Relaxed structures: GeHf5N8

Biaxial strain was applied to GeHf5N8 in the (001) plane. Positive strain is tensile. Indices refer to the conventional cell of the ordered crystal (I-4). The atoms and the rest of the lattice relaxed, so that the only stress is the imposed one.

GeHf5N8 (I-4), -0.75% biaxial strain in the (001) plane, relaxed in PBE:
{"group": "I-4", "cell": {"a": 7.512, "c": 7.359}, "sites": [["Ge", "2d", 0, 0.5, 0.75], ["Hf", "2a", 0, 0, 0], ["Hf", "8g", 0.143, 0.2525, 0.3798], ["N", "8g", 0.0121, 0.7745, 0.1534], ["N", "8g", 0.0135, 0.7113, 0.6083]]}

GeHf5N8 (I-4), -1.5% biaxial strain in the (001) plane, relaxed in PBE:
{"group": "I-4", "cell": {"a": 7.455, "c": 7.468}, "sites": [["Ge", "2d", 0, 0.5, 0.75], ["Hf", "2a", 0, 0, 0], ["Hf", "8g", 0.1384, 0.2524, 0.3796], ["N", "8g", 0.0136, 0.7743, 0.1532], ["N", "8g", 0.0153, 0.7113, 0.608]]}

GeHf5N8 (I-4), -2.25% biaxial strain in the (001) plane, relaxed in PBE:
{"group": "I-4", "cell": {"a": 7.398, "c": 7.578}, "sites": [["Ge", "2d", 0, 0.5, 0.75], ["Hf", "2a", 0, 0, 0], ["Hf", "8g", 0.1335, 0.2524, 0.3793], ["N", "8g", 0.0148, 0.7737, 0.1526], ["N", "8g", 0.0169, 0.7117, 0.6081]]}

GeHf5N8 (I-4), -2.25% biaxial strain in the (001) plane, other dimensions held, relaxed in PBE:
{"group": "I-4", "cell": {"a": 7.398, "c": 7.25}, "sites": [["Ge", "2d", 0, 0.5, 0.75], ["Hf", "2a", 0, 0, 0], ["Hf", "8g", 0.1574, 0.2525, 0.3791], ["N", "8g", 0.0058, 0.2816, 0.6155], ["N", "8g", 0.0078, 0.2339, 0.1443]]}
